Relaxed structures: Ta2WMoS8

In Ta2WMoS8, one S atom in 32 (site 6 of 8) was replaced by Cl, As or Se. All runs used one cell of 48 atoms, in which the atoms and the lattice relaxed.

Ta2WMoS8 (P3m1), relaxed in r2SCAN+D3(BJ):
{"group": "P3m1", "cell": {"a": 3.245, "c": 24.584}, "sites": [["Mo", "1b", "1/3", "2/3", 0.1256], ["S", "1a", 0, 0, 0.0634], ["S", "1a", 0, 0, 0.1877], ["S", "1a", 0, 0, 0.5604], ["S", "1a", 0, 0, 0.6885], ["S", "1b", "1/3", "2/3", 0.3117], ["S", "1b", "1/3", "2/3", 0.4365], ["S", "1b", "1/3", "2/3", 0.8118], ["S", "1b", "1/3", "2/3", 0.9399], ["Ta", "1a", 0, 0, 0.8758], ["Ta", "1b", "1/3", "2/3", 0.6245], ["W", "1a", 0, 0, 0.3741]]}

Ta2WMoS8 (P3m1), relaxed in rVV10:
{"group": "P3m1", "cell": {"a": 3.29, "c": 24.729}, "sites": [["Mo", "1c", "2/3", "1/3", 0.1257], ["S", "1b", "1/3", "2/3", 0.0629], ["S", "1b", "1/3", "2/3", 0.1884], ["S", "1b", "1/3", "2/3", 0.5597], ["S", "1b", "1/3", "2/3", 0.689], ["S", "1c", "2/3", "1/3", 0.3111], ["S", "1c", "2/3", "1/3", 0.4371], ["S", "1c", "2/3", "1/3", 0.8112], ["S", "1c", "2/3", "1/3", 0.9405], ["Ta", "1b", "1/3", "2/3", 0.8758], ["Ta", "1c", "2/3", "1/3", 0.6245], ["W", "1b", "1/3", "2/3", 0.3741]]}

Ta2WMoS8 (P3m1), relaxed in HSE06+D3(BJ):
{"group": "P3m1", "cell": {"a": 3.198, "c": 23.703}, "sites": [["Mo", "1b", "1/3", "2/3", 0.1258], ["S", "1a", 0, 0, 0.0616], ["S", "1a", 0, 0, 0.19], ["S", "1a", 0, 0, 0.558], ["S", "1a", 0, 0, 0.6911], ["S", "1b", "1/3", "2/3", 0.3093], ["S", "1b", "1/3", "2/3", 0.4387], ["S", "1b", "1/3", "2/3", 0.8091], ["S", "1b", "1/3", "2/3", 0.9422], ["Ta", "1a", 0, 0, 0.8755], ["Ta", "1b", "1/3", "2/3", 0.6247], ["W", "1a", 0, 0, 0.374]]}

Cl substituting for S (site 6 of 8) in Ta2WMoS8 (P3m1), 1 in 32, relaxed in r2SCAN+D3(BJ):
{"group": "P3m1", "cell": {"a": 6.497, "c": 24.451}, "sites": [["Cl", "1a", 0, 0, 0.5586], ["Mo", "1a", 0, 0, 0.8742], ["Mo", "3d", 0.5, 0, 0.8742], ["S", "1a", 0, 0, 0.0609], ["S", "1a", 0, 0, 0.1884], ["S", "1a", 0, 0, 0.6851], ["S", "1b", "1/3", "2/3", 0.3111], ["S", "1b", "1/3", "2/3", 0.4429], ["S", "1b", "1/3", "2/3", 0.8117], ["S", "1b", "1/3", "2/3", 0.9368], ["S", "3d", 0.0008, 0.5004, 0.1891], ["S", "3d", 0.0008, 0.5004, 0.0601], ["S", "3d", 0.0008, 0.5004, 0.5617], ["S", "3d", 0.3332, 0.1666, 0.8118], ["S", "3d", 0.3334, 0.1667, 0.9368], ["S", "3d", 0.3351, 0.1676, 0.4408], ["S", "3d", 0.3355, 0.1678, 0.3134], ["S", "3d", 0.5014, 0.0028, 0.6876], ["Ta", "1a", 0, 0, 0.3766], ["Ta", "1b", "1/3", "2/3", 0.1247], ["Ta", "3d", 0.0089, 0.5045, 0.3767], ["Ta", "3d", 0.3367, 0.1683, 0.1247], ["W", "1b", "1/3", "2/3", 0.6249], ["W", "3d", 0.3404, 0.1702, 0.6245]]}

Cl substituting for S (site 6 of 8) in Ta2WMoS8 (P3m1), 1 in 32, relaxed in rVV10:
{"group": "P3m1", "cell": {"a": 6.585, "c": 24.599}, "sites": [["Cl", "1a", 0, 0, 0.5579], ["Mo", "1a", 0, 0, 0.8743], ["Mo", "3d", 0.5, 0, 0.8743], ["S", "1a", 0, 0, 0.0596], ["S", "1a", 0, 0, 0.1894], ["S", "1a", 0, 0, 0.686], ["S", "1b", "1/3", "2/3", 0.3114], ["S", "1b", "1/3", "2/3", 0.442], ["S", "1b", "1/3", "2/3", 0.8113], ["S", "1b", "1/3", "2/3", 0.9375], ["S", "3d", 0, 0.5, 0.1894], ["S", "3d", 0, 0.5, 0.0596], ["S", "3d", 0.0009, 0.5004, 0.5614], ["S", "3d", 0.3332, 0.1666, 0.8113], ["S", "3d", 0.3334, 0.1667, 0.9375], ["S", "3d", 0.3339, 0.1669, 0.4415], ["S", "3d", 0.3339, 0.1669, 0.312], ["S", "3d", 0.5014, 0.0028, 0.6887], ["Ta", "1a", 0, 0, 0.3763], ["Ta", "1b", "1/3", "2/3", 0.1246], ["Ta", "3d", 0.0022, 0.5011, 0.3764], ["Ta", "3d", 0.3335, 0.1667, 0.1246], ["W", "1b", "1/3", "2/3", 0.6252], ["W", "3d", 0.3406, 0.1703, 0.6248]]}

Cl substituting for S (site 6 of 8) in Ta2WMoS8 (P3m1), 1 in 32, relaxed in r2SCAN+rVV10:
{"group": "P3m1", "cell": {"a": 6.505, "c": 24.582}, "sites": [["Cl", "1a", 0, 0, 0.5588], ["Mo", "1a", 0, 0, 0.8742], ["Mo", "3d", 0.5, 0, 0.8742], ["S", "1a", 0, 0, 0.062], ["S", "1a", 0, 0, 0.1873], ["S", "1a", 0, 0, 0.6847], ["S", "1b", "1/3", "2/3", 0.3116], ["S", "1b", "1/3", "2/3", 0.4427], ["S", "1b", "1/3", "2/3", 0.812], ["S", "1b", "1/3", "2/3", 0.9365], ["S", "3d", 0.0008, 0.5004, 0.5618], ["S", "3d", 0.002, 0.501, 0.0602], ["S", "3d", 0.0021, 0.501, 0.1892], ["S", "3d", 0.3332, 0.1666, 0.812], ["S", "3d", 0.3333, 0.1667, 0.9366], ["S", "3d", 0.3351, 0.1675, 0.4406], ["S", "3d", 0.3354, 0.1677, 0.3137], ["S", "3d", 0.5014, 0.0028, 0.6872], ["Ta", "1a", 0, 0, 0.3767], ["Ta", "1b", "1/3", "2/3", 0.1248], ["Ta", "3d", 0.0086, 0.5043, 0.3768], ["Ta", "3d", 0.3416, 0.1708, 0.1248], ["W", "1b", "1/3", "2/3", 0.6247], ["W", "3d", 0.3405, 0.1702, 0.6243]]}

Cl substituting for S (site 6 of 8) in Ta2WMoS8 (P3m1), 1 in 32, relaxed in HSE06+D3(BJ):
{"group": "P3m1", "cell": {"a": 6.399, "c": 23.55}, "sites": [["Cl", "1a", 0, 0, 0.5569], ["Mo", "1a", 0, 0, 0.8742], ["Mo", "3d", 0.5, 0, 0.8741], ["S", "1a", 0, 0, 0.0598], ["S", "1a", 0, 0, 0.1893], ["S", "1a", 0, 0, 0.688], ["S", "1b", "1/3", "2/3", 0.3082], ["S", "1b", "1/3", "2/3", 0.446], ["S", "1b", "1/3", "2/3", 0.8096], ["S", "1b", "1/3", "2/3", 0.9388], ["S", "3d", 0.0009, 0.5005, 0.5591], ["S", "3d", 0.0033, 0.5016, 0.0571], ["S", "3d", 0.0036, 0.5018, 0.1921], ["S", "3d", 0.3331, 0.1666, 0.8097], ["S", "3d", 0.3333, 0.1666, 0.9389], ["S", "3d", 0.3356, 0.1678, 0.4432], ["S", "3d", 0.3364, 0.1682, 0.311], ["S", "3d", 0.5015, 0.003, 0.69], ["Ta", "1a", 0, 0, 0.3764], ["Ta", "1b", "1/3", "2/3", 0.1248], ["Ta", "3d", 0.0106, 0.5053, 0.3767], ["Ta", "3d", 0.3443, 0.1721, 0.1248], ["W", "1b", "1/3", "2/3", 0.6248], ["W", "3d", 0.3384, 0.1692, 0.6244]]}

As substituting for S (site 6 of 8) in Ta2WMoS8 (P3m1), 1 in 32, relaxed in r2SCAN+D3(BJ):
{"group": "P3m1", "cell": {"a": 6.507, "c": 24.542}, "sites": [["As", "1a", 0, 0, 0.5573], ["Mo", "1a", 0, 0, 0.874], ["Mo", "3d", 0, 0.5, 0.874], ["S", "1a", 0, 0, 0.0601], ["S", "1a", 0, 0, 0.1884], ["S", "1a", 0, 0, 0.6877], ["S", "1b", "1/3", "2/3", 0.312], ["S", "1b", "1/3", "2/3", 0.44], ["S", "1b", "1/3", "2/3", 0.8119], ["S", "1b", "1/3", "2/3", 0.9362], ["S", "3d", 0.0029, 0.5014, 0.6887], ["S", "3d", 0.3322, 0.1661, 0.4399], ["S", "3d", 0.3333, 0.1667, 0.9362], ["S", "3d", 0.3333, 0.1667, 0.8118], ["S", "3d", 0.3337, 0.1669, 0.3116], ["S", "3d", 0.5, 0, 0.0602], ["S", "3d", 0.5, 0, 0.1883], ["S", "3d", 0.5002, 0.0003, 0.5646], ["Ta", "1a", 0, 0, 0.3753], ["Ta", "1b", "1/3", "2/3", 0.1243], ["Ta", "3d", 0.3331, 0.1666, 0.1243], ["Ta", "3d", 0.5003, 0.0005, 0.3759], ["W", "1b", "1/3", "2/3", 0.6263], ["W", "3d", 0.335, 0.1675, 0.6266]]}

As substituting for S (site 6 of 8) in Ta2WMoS8 (P3m1), 1 in 32, relaxed in rVV10:
{"group": "P3m1", "cell": {"a": 6.596, "c": 24.713}, "sites": [["As", "1a", 0, 0, 0.5561], ["Mo", "1a", 0, 0, 0.8742], ["Mo", "3d", 0, 0.5, 0.8742], ["S", "1a", 0, 0, 0.0595], ["S", "1a", 0, 0, 0.1887], ["S", "1a", 0, 0, 0.6885], ["S", "1b", "1/3", "2/3", 0.311], ["S", "1b", "1/3", "2/3", 0.4403], ["S", "1b", "1/3", "2/3", 0.8116], ["S", "1b", "1/3", "2/3", 0.9369], ["S", "3d", 0, 0.5, 0.0595], ["S", "3d", 0.0028, 0.5014, 0.6896], ["S", "3d", 0.3324, 0.1662, 0.44], ["S", "3d", 0.3333, 0.1667, 0.9369], ["S", "3d", 0.3333, "1/6", 0.8115], ["S", "3d", 0.334, 0.167, 0.3109], ["S", "3d", 0.5, 0, 0.1887], ["S", "3d", 0.5001, 0.0002, 0.5643], ["Ta", "1a", 0, 0, 0.3749], ["Ta", "1b", "1/3", "2/3", 0.1242], ["Ta", "3d", 0.0001, 0.5001, 0.3756], ["Ta", "3d", 0.3333, 0.1667, 0.1242], ["W", "1b", "1/3", "2/3", 0.6267], ["W", "3d", 0.3348, 0.1674, 0.6269]]}

As substituting for S (site 6 of 8) in Ta2WMoS8 (P3m1), 1 in 32, relaxed in r2SCAN+rVV10:
{"group": "P3m1", "cell": {"a": 6.515, "c": 24.681}, "sites": [["As", "1a", 0, 0, 0.5575], ["Mo", "1a", 0, 0, 0.874], ["Mo", "3d", 0, 0.5, 0.874], ["S", "1a", 0, 0, 0.0605], ["S", "1a", 0, 0, 0.1882], ["S", "1a", 0, 0, 0.6874], ["S", "1b", "1/3", "2/3", 0.3124], ["S", "1b", "1/3", "2/3", 0.4393], ["S", "1b", "1/3", "2/3", 0.8121], ["S", "1b", "1/3", "2/3", 0.936], ["S", "3d", 0.0029, 0.5014, 0.6884], ["S", "3d", 0.3319, 0.166, 0.4396], ["S", "3d", 0.3333, 0.1667, 0.9359], ["S", "3d", 0.3333, 0.1667, 0.8121], ["S", "3d", 0.3334, 0.1667, 0.3118], ["S", "3d", 0.5001, 0.0001, 0.0606], ["S", "3d", 0.5001, 0.0001, 0.1881], ["S", "3d", 0.5002, 0.0003, 0.5648], ["Ta", "1a", 0, 0, 0.3753], ["Ta", "1b", "1/3", "2/3", 0.1244], ["Ta", "3d", 0.3328, 0.1664, 0.1244], ["Ta", "3d", 0.501, 0.002, 0.3758], ["W", "1b", "1/3", "2/3", 0.6263], ["W", "3d", 0.335, 0.1675, 0.6266]]}

As substituting for S (site 6 of 8) in Ta2WMoS8 (P3m1), 1 in 32, relaxed in HSE06+D3(BJ):
{"group": "P3m1", "cell": {"a": 6.408, "c": 23.649}, "sites": [["As", "1a", 0, 0, 0.5541], ["Mo", "1a", 0, 0, 0.8739], ["Mo", "3d", 0, 0.5, 0.8739], ["S", "1a", 0, 0, 0.0579], ["S", "1a", 0, 0, 0.1912], ["S", "1a", 0, 0, 0.6897], ["S", "1b", "1/3", "2/3", 0.3094], ["S", "1b", "1/3", "2/3", 0.4434], ["S", "1b", "1/3", "2/3", 0.8097], ["S", "1b", "1/3", "2/3", 0.9382], ["S", "3d", 0, 0.5, 0.0579], ["S", "3d", 0.0028, 0.5014, 0.6906], ["S", "3d", 0.3319, 0.166, 0.4426], ["S", "3d", 0.3333, 0.1666, 0.9382], ["S", "3d", 0.3334, 0.1667, 0.8096], ["S", "3d", 0.3348, 0.1674, 0.3095], ["S", "3d", 0.5, 0, 0.1912], ["S", "3d", 0.5002, 0.0005, 0.5617], ["Ta", "1a", 0, 0, 0.3752], ["Ta", "1b", "1/3", "2/3", 0.1246], ["Ta", "3d", 0.0021, 0.5011, 0.3764], ["Ta", "3d", 0.3332, 0.1666, 0.1246], ["W", "1b", "1/3", "2/3", 0.6259], ["W", "3d", 0.335, 0.1675, 0.6261]]}

Se substituting for S (site 6 of 8) in Ta2WMoS8 (P3m1), 1 in 32, relaxed in r2SCAN+D3(BJ):
{"group": "P3m1", "cell": {"a": 6.5, "c": 24.61}, "sites": [["Mo", "1a", 0, 0, 0.8747], ["Mo", "3d", 0.5, 0, 0.8747], ["S", "1a", 0, 0, 0.06], ["S", "1a", 0, 0, 0.1879], ["S", "1a", 0, 0, 0.6883], ["S", "1b", "1/3", "2/3", 0.3101], ["S", "1b", "1/3", "2/3", 0.4395], ["S", "1b", "1/3", "2/3", 0.8127], ["S", "1b", "1/3", "2/3", 0.9369], ["S", "3d", 0, 0.5, 0.06], ["S", "3d", 0.0005, 0.5003, 0.6896], ["S", "3d", 0.3333, 0.1666, 0.8127], ["S", "3d", 0.3333, 0.1667, 0.9369], ["S", "3d", 0.3343, 0.1671, 0.3111], ["S", "3d", 0.3345, 0.1672, 0.4384], ["S", "3d", 0.5, 0, 0.1878], ["S", "3d", 0.5, 0.0001, 0.5649], ["Se", "1a", 0, 0, 0.5584], ["Ta", "1a", 0, 0, 0.3746], ["Ta", "1b", "1/3", "2/3", 0.124], ["Ta", "3d", 0.0041, 0.5021, 0.3746], ["Ta", "3d", 0.3333, 0.1666, 0.124], ["W", "1b", "1/3", "2/3", 0.6272], ["W", "3d", 0.3363, 0.1682, 0.6272]]}

Se substituting for S (site 6 of 8) in Ta2WMoS8 (P3m1), 1 in 32, relaxed in rVV10:
{"group": "P3m1", "cell": {"a": 6.589, "c": 24.764}, "sites": [["Mo", "1a", 0, 0, 0.8748], ["Mo", "3d", 0.5, 0, 0.8748], ["S", "1a", 0, 0, 0.0594], ["S", "1a", 0, 0, 0.1884], ["S", "1a", 0, 0, 0.6889], ["S", "1b", "1/3", "2/3", 0.3099], ["S", "1b", "1/3", "2/3", 0.4395], ["S", "1b", "1/3", "2/3", 0.8122], ["S", "1b", "1/3", "2/3", 0.9374], ["S", "3d", 0, 0.5, 0.0594], ["S", "3d", 0.0006, 0.5003, 0.6903], ["S", "3d", 0.3333, 0.1666, 0.8122], ["S", "3d", 0.3333, 0.1667, 0.9374], ["S", "3d", 0.3337, 0.1669, 0.3103], ["S", "3d", 0.334, 0.167, 0.439], ["S", "3d", 0.5, 0, 0.1884], ["S", "3d", 0.5, 0, 0.5644], ["Se", "1a", 0, 0, 0.5575], ["Ta", "1a", 0, 0, 0.3745], ["Ta", "1b", "1/3", "2/3", 0.124], ["Ta", "3d", 0.0018, 0.5009, 0.3745], ["Ta", "3d", 0.3333, 0.1667, 0.124], ["W", "1b", "1/3", "2/3", 0.6273], ["W", "3d", 0.3365, 0.1682, 0.6273]]}

Se substituting for S (site 6 of 8) in Ta2WMoS8 (P3m1), 1 in 32, relaxed in r2SCAN+rVV10:
{"group": "P3m1", "cell": {"a": 6.507, "c": 24.758}, "sites": [["Mo", "1a", 0, 0, 0.8748], ["Mo", "3d", 0.5, 0, 0.8748], ["S", "1a", 0, 0, 0.0604], ["S", "1a", 0, 0, 0.1877], ["S", "1a", 0, 0, 0.6878], ["S", "1b", "1/3", "2/3", 0.31], ["S", "1b", "1/3", "2/3", 0.4395], ["S", "1b", "1/3", "2/3", 0.813], ["S", "1b", "1/3", "2/3", 0.9366], ["S", "3d", 0.0005, 0.5003, 0.6891], ["S", "3d", 0.3333, 0.1666, 0.813], ["S", "3d", 0.3333, 0.1667, 0.9366], ["S", "3d", 0.3348, 0.1674, 0.3115], ["S", "3d", 0.3349, 0.1675, 0.4379], ["S", "3d", 0.5, 0, 0.0604], ["S", "3d", 0.5, 0.0001, 0.1877], ["S", "3d", 0.5, 0.0001, 0.5651], ["Se", "1a", 0, 0, 0.5586], ["Ta", "1a", 0, 0, 0.3746], ["Ta", "1b", "1/3", "2/3", 0.1241], ["Ta", "3d", 0.0064, 0.5032, 0.3746], ["Ta", "3d", 0.3333, 0.1666, 0.1241], ["W", "1b", "1/3", "2/3", 0.6271], ["W", "3d", 0.3363, 0.1682, 0.627]]}

Se substituting for S (site 6 of 8) in Ta2WMoS8 (P3m1), 1 in 32, relaxed in HSE06+D3(BJ):
{"group": "P3m1", "cell": {"a": 6.409, "c": 23.705}, "sites": [["Mo", "1a", 0, 0, 0.8748], ["Mo", "3d", 0, 0.5, 0.8748], ["S", "1a", 0, 0, 0.0562], ["S", "1a", 0, 0, 0.1926], ["S", "1a", 0, 0, 0.6905], ["S", "1b", "1/3", "2/3", 0.3061], ["S", "1b", "1/3", "2/3", 0.4429], ["S", "1b", "1/3", "2/3", 0.8108], ["S", "1b", "1/3", "2/3", 0.9391], ["S", "3d", 0.0007, 0.5003, 0.6916], ["S", "3d", 0.3332, 0.1666, 0.8108], ["S", "3d", 0.3335, 0.1668, 0.939], ["S", "3d", 0.3361, 0.168, 0.44], ["S", "3d", 0.3366, 0.1683, 0.3087], ["S", "3d", 0.5002, 0.0004, 0.5622], ["S", "3d", 0.5011, 0.0022, 0.0586], ["S", "3d", 0.5015, 0.0029, 0.1902], ["Se", "1a", 0, 0, 0.5557], ["Ta", "1a", 0, 0, 0.3741], ["Ta", "1b", "1/3", "2/3", 0.1247], ["Ta", "3d", 0.0102, 0.5051, 0.3743], ["Ta", "3d", 0.3239, 0.1619, 0.1245], ["W", "1b", "1/3", "2/3", 0.6269], ["W", "3d", 0.336, 0.168, 0.6269]]}
